Relaxed structures: TaSi2

One point defect at a time was put into TaSi2: Si vacancy; Ta vacancy; C interstitial. The perfect cell has 27 atoms. Its lattice was held, and the atoms relaxed.

A neutral Si vacancy in TaSi2 (P3212), 27-atom cell, relaxed in r2SCAN (VASP):
{"group": "C2", "cell": {"a": 13.957, "b": 8.284, "c": 8.115, "beta": 123.85}, "sites": [["Si", "2b", 0, 0.6453, 0.5], ["Si", "4c", 0.0273, 0.0873, 0.2261], ["Si", "4c", 0.0314, 0.4177, 0.2399], ["Si", "4c", 0.1318, 0.9242, 0.0996], ["Si", "4c", 0.1397, 0.578, 0.1176], ["Si", "4c", 0.1609, 0.1642, 0.8213], ["Si", "4c", 0.1672, 0.8396, 0.8348], ["Si", "4c", 0.1882, 0.5755, 0.5488], ["Si", "4c", 0.2003, 0.9215, 0.568], ["Ta", "2b", 0, 0.9871, 0.5], ["Ta", "4c", 0.0304, 0.7538, 0.2284], ["Ta", "4c", 0.1367, 0.2513, 0.1064], ["Ta", "4c", 0.1705, 0.4991, 0.8407], ["Ta", "4c", 0.2001, 0.2514, 0.56]]}

A neutral Si vacancy in TaSi2 (P3212), 27-atom cell, relaxed in PBEsol (GPAW):
{"group": "C2", "cell": {"a": 13.965, "b": 8.261, "c": 8.113, "beta": 124.02}, "sites": [["Si", "2b", 0, 0.6454, 0.5], ["Si", "4c", 0.0277, 0.0869, 0.2265], ["Si", "4c", 0.0308, 0.4166, 0.2404], ["Si", "4c", 0.1325, 0.923, 0.1006], ["Si", "4c", 0.1389, 0.5785, 0.1161], ["Si", "4c", 0.1606, 0.1656, 0.8213], ["Si", "4c", 0.1672, 0.8385, 0.8346], ["Si", "4c", 0.1896, 0.5771, 0.5505], ["Si", "4c", 0.1997, 0.9211, 0.5668], ["Ta", "2b", 0, 0.9877, 0.5], ["Ta", "4c", 0.0301, 0.7533, 0.228], ["Ta", "4c", 0.1368, 0.251, 0.1071], ["Ta", "4c", 0.1705, 0.4996, 0.8403], ["Ta", "4c", 0.1994, 0.2518, 0.5598]]}

A neutral Ta vacancy in TaSi2 (P3212), 27-atom cell, relaxed in r2SCAN (VASP):
{"group": "C2", "cell": {"a": 13.957, "b": 8.284, "c": 8.115, "beta": 123.85}, "sites": [["Si", "2a", 0, 0.4515, 0], ["Si", "2a", 0, 0.7682, 0], ["Si", "4c", 0.0277, 0.1887, 0.7359], ["Si", "4c", 0.0325, 0.5293, 0.7318], ["Si", "4c", 0.1348, 0.0326, 0.603], ["Si", "4c", 0.1435, 0.6919, 0.6199], ["Si", "4c", 0.1639, 0.9558, 0.3305], ["Si", "4c", 0.1648, 0.2667, 0.3252], ["Si", "4c", 0.184, 0.0347, 0.0481], ["Si", "4c", 0.19, 0.6898, 0.0475], ["Ta", "4c", 0.0283, 0.8597, 0.7201], ["Ta", "4c", 0.1392, 0.3604, 0.6086], ["Ta", "4c", 0.1676, 0.6115, 0.3363], ["Ta", "4c", 0.1957, 0.3634, 0.0525]]}

A neutral Ta vacancy in TaSi2 (P3212), 27-atom cell, relaxed in PBEsol (GPAW):
{"group": "C2", "cell": {"a": 13.965, "b": 8.261, "c": 8.113, "beta": 124.02}, "sites": [["Si", "2a", 0, 0.4496, 0], ["Si", "2a", 0, 0.7705, 0], ["Si", "4c", 0.0276, 0.1894, 0.736], ["Si", "4c", 0.0318, 0.5289, 0.7306], ["Si", "4c", 0.135, 0.0324, 0.6039], ["Si", "4c", 0.1431, 0.6921, 0.6191], ["Si", "4c", 0.1641, 0.9535, 0.3311], ["Si", "4c", 0.1651, 0.269, 0.3257], ["Si", "4c", 0.1838, 0.034, 0.0487], ["Si", "4c", 0.1906, 0.6901, 0.0485], ["Ta", "4c", 0.0283, 0.8597, 0.7201], ["Ta", "4c", 0.1392, 0.3603, 0.6087], ["Ta", "4c", 0.1677, 0.6115, 0.3364], ["Ta", "4c", 0.1958, 0.3634, 0.0528]]}

A neutral C interstitial in TaSi2 (P3212), 27-atom cell, relaxed in r2SCAN (VASP):
28
Lattice="4.783 0 6.5561 -2.3915 4.1422 6.5561 -2.3915 -4.1422 6.5561" pbc="T T T"
Si 0.174 1.071 3.504
Ta -1.163 -2.092 5.465
Si 1.204 -0.708 5.474
Si -1.129 0.604 5.558
Si -1.211 -3.513 7.637
Si 3.717 -0.665 7.643
Ta 1.242 -2.096 7.657
Si -1.078 -0.697 7.654
Si 1.164 0.618 7.652
Ta -1.155 2.038 7.689
Si 0.025 -1.349 9.824
Ta -2.4 -0.124 9.841
Ta 2.493 0.079 9.838
Si 0.053 1.287 9.842
Si -2.377 2.76 9.831
Ta 0.032 4.105 9.799
Si 1.183 -0.644 11.939
Si 1.276 -3.521 11.951
Si -1.115 0.632 12.009
Ta -1.096 -2.101 12.066
Si -3.557 -0.67 12.113
Ta 1.191 2.04 12.08
Ta 1.248 -2.096 14.012
Si -1.098 -0.66 14.192
Si 1.156 0.614 14.206
C 1.243 -2.085 16.007
Si 0.077 1.335 16.365
Si -0.098 -1.127 16.616

A neutral C interstitial in TaSi2 (P3212), 27-atom cell, relaxed in PBEsol (GPAW):
28
Lattice="4.7696 0 6.5627 -2.3848 4.1306 6.5627 -2.3848 -4.1306 6.5627" pbc="T T T"
Si 0.192 1.07 3.5
Ta -1.16 -2.086 5.469
Si 1.205 -0.709 5.481
Si -1.129 0.614 5.56
Si -1.202 -3.495 7.646
Ta 1.24 -2.089 7.664
Si -1.084 -0.7 7.66
Si 3.697 -0.667 7.655
Si 1.17 0.625 7.66
Ta -1.153 2.031 7.698
Si 0.028 -1.352 9.833
Ta -2.397 -0.137 9.85
Ta 2.49 0.092 9.845
Si -2.367 2.738 9.842
Ta 0.032 4.094 9.809
Si 0.05 1.289 9.854
Si 1.267 -3.506 11.967
Si 1.189 -0.647 11.952
Si -1.121 0.634 12.022
Ta -1.093 -2.093 12.078
Si -3.544 -0.68 12.122
Ta 1.187 2.033 12.095
Ta 1.245 -2.09 14.033
Si -1.099 -0.669 14.211
Si 1.162 0.614 14.223
C 1.239 -2.079 16.027
Si 0.074 1.344 16.382
Si -0.118 -1.127 16.626
